Relaxed structures: Al8Se5S3

Biaxial strain was applied to Al8Se5S3 in the (001) plane. Positive strain is tensile. Indices refer to the conventional cell of the ordered crystal (Pm). On the hexagonal axes of the simpler crystal in which S and Se aren't told apart, (001) is of the type {0001}. The atoms and the rest of the lattice relaxed, so that the only stress is the imposed one.

Al8Se5S3 (Pm), +0.8% biaxial strain in the (001) plane, relaxed in PBE+D3(BJ):
{"group": "Pm", "cell": {"a": 6.386, "b": 3.69, "c": 16.126, "beta": 90.32}, "sites": [["Al", "1a", 0.1714, 0, 0.6727], ["Al", "1a", 0.178, 0, 0.8319], ["Al", "1a", 0.826, 0, 0.3292], ["Al", "1a", 0.8329, 0, 0.1701], ["Al", "1b", 0.3233, 0.5, 0.1693], ["Al", "1b", 0.3346, 0.5, 0.3284], ["Al", "1b", 0.6655, 0.5, 0.8316], ["Al", "1b", 0.6683, 0.5, 0.6727], ["S", "1a", 0.1605, 0, 0.1068], ["S", "1b", 0.3387, 0.5, 0.8953], ["S", "1b", 0.6642, 0.5, 0.3914], ["Se", "1a", 0.1652, 0, 0.4022], ["Se", "1a", 0.8355, 0, 0.5994], ["Se", "1a", 0.84, 0, 0.9044], ["Se", "1b", 0.3352, 0.5, 0.5982], ["Se", "1b", 0.6606, 0.5, 0.0965]]}

Al8Se5S3 (Pm), +1.6% biaxial strain in the (001) plane, relaxed in PBE+D3(BJ):
{"group": "Pm", "cell": {"a": 6.436, "b": 3.719, "c": 16.058, "beta": 90.33}, "sites": [["Al", "1a", 0.1715, 0, 0.6725], ["Al", "1a", 0.1781, 0, 0.8323], ["Al", "1a", 0.8257, 0, 0.3294], ["Al", "1a", 0.8335, 0, 0.1697], ["Al", "1b", 0.3234, 0.5, 0.1689], ["Al", "1b", 0.3346, 0.5, 0.3287], ["Al", "1b", 0.6651, 0.5, 0.832], ["Al", "1b", 0.6682, 0.5, 0.6724], ["S", "1a", 0.1608, 0, 0.107], ["S", "1b", 0.3386, 0.5, 0.8952], ["S", "1b", 0.664, 0.5, 0.3911], ["Se", "1a", 0.1651, 0, 0.4019], ["Se", "1a", 0.8355, 0, 0.5997], ["Se", "1a", 0.8399, 0, 0.904], ["Se", "1b", 0.3352, 0.5, 0.5984], ["Se", "1b", 0.6609, 0.5, 0.0968]]}

Al8Se5S3 (Pm), +2.4% biaxial strain in the (001) plane, relaxed in PBE+D3(BJ):
{"group": "Pm", "cell": {"a": 6.487, "b": 3.749, "c": 15.982, "beta": 90.29}, "sites": [["Al", "1a", 0.1717, 0, 0.6721], ["Al", "1a", 0.1783, 0, 0.8327], ["Al", "1a", 0.8257, 0, 0.3296], ["Al", "1a", 0.8335, 0, 0.1692], ["Al", "1b", 0.3234, 0.5, 0.1687], ["Al", "1b", 0.3352, 0.5, 0.329], ["Al", "1b", 0.6646, 0.5, 0.8324], ["Al", "1b", 0.6679, 0.5, 0.6722], ["S", "1a", 0.1609, 0, 0.1074], ["S", "1b", 0.3382, 0.5, 0.895], ["S", "1b", 0.6642, 0.5, 0.3908], ["Se", "1a", 0.1651, 0, 0.4016], ["Se", "1a", 0.8356, 0, 0.6001], ["Se", "1a", 0.8396, 0, 0.9037], ["Se", "1b", 0.3353, 0.5, 0.5985], ["Se", "1b", 0.6609, 0.5, 0.0969]]}

Al8Se5S3 (Pm), +2.4% biaxial strain in the (001) plane, other dimensions held, relaxed in PBE+D3(BJ):
{"group": "Pm", "cell": {"a": 6.487, "b": 3.749, "c": 16.194, "beta": 90.34}, "sites": [["Al", "1a", 0.1716, 0, 0.6729], ["Al", "1a", 0.1782, 0, 0.8316], ["Al", "1a", 0.8258, 0, 0.3288], ["Al", "1a", 0.833, 0, 0.1702], ["Al", "1b", 0.3231, 0.5, 0.1697], ["Al", "1b", 0.335, 0.5, 0.3283], ["Al", "1b", 0.6652, 0.5, 0.8314], ["Al", "1b", 0.6682, 0.5, 0.673], ["S", "1a", 0.1605, 0, 0.1091], ["S", "1b", 0.3388, 0.5, 0.8932], ["S", "1b", 0.6643, 0.5, 0.3892], ["Se", "1a", 0.1652, 0, 0.4002], ["Se", "1a", 0.8355, 0, 0.6016], ["Se", "1a", 0.8399, 0, 0.9022], ["Se", "1b", 0.3352, 0.5, 0.6001], ["Se", "1b", 0.6604, 0.5, 0.0985]]}
